Relaxed structures: KMgF3

In KMgF3, one Mg atom in 7 was replaced by Al, Cu or Bi. All runs used one cell of 35 atoms, in which the atoms and the lattice relaxed.

Al substituting for Mg in KMgF3 (Pm-3m), 1 in 7, relaxed in PBE (Quantum ESPRESSO):
{"group": "R-3", "cell": {"a": 15.258, "c": 7.062}, "sites": [["Al", "3a", 0, 0, 0], ["F", "9d", 0, 0.5, 0.5], ["F", "18f", 0.0227, 0.1102, 0.8461], ["F", "18f", 0.0261, 0.619, 0.8341], ["F", "18f", 0.0696, 0.8578, 0.5014], ["K", "3b", 0, 0, 0.5], ["K", "18f", 0.0483, 0.241, 0.1678], ["Mg", "18f", 0.0487, 0.2392, 0.6644]]}

Cu substituting for Mg in KMgF3 (Pm-3m), 1 in 7, spin-polarized, relaxed in PBE (Quantum ESPRESSO):
{"group": "R-3", "cell": {"a": 15.185, "c": 7.03}, "sites": [["Cu", "3a", 0, 0, 0], ["F", "9d", 0, 0.5, 0.5], ["F", "18f", 0.024, 0.6195, 0.8348], ["F", "18f", 0.0241, 0.1207, 0.8307], ["F", "18f", 0.0717, 0.8568, 0.5], ["K", "3b", 0, 0, 0.5], ["K", "18f", 0.0473, 0.2365, 0.1656], ["Mg", "18f", 0.048, 0.2395, 0.6642]]}

Bi substituting for Mg in KMgF3 (Pm-3m), 1 in 7, spin-polarized, relaxed in PBE (Quantum ESPRESSO):
{"group": "R-3", "cell": {"a": 15.384, "c": 7.406}, "sites": [["Bi", "3a", 0, 0, 0], ["F", "9d", 0, 0.5, 0.5], ["F", "18f", 0.027, 0.1239, 0.7813], ["F", "18f", 0.0276, 0.6239, 0.832], ["F", "18f", 0.0758, 0.8484, 0.4973], ["K", "3b", 0, 0, 0.5], ["K", "18f", 0.0465, 0.2398, 0.1831], ["Mg", "18f", 0.0514, 0.2463, 0.657]]}
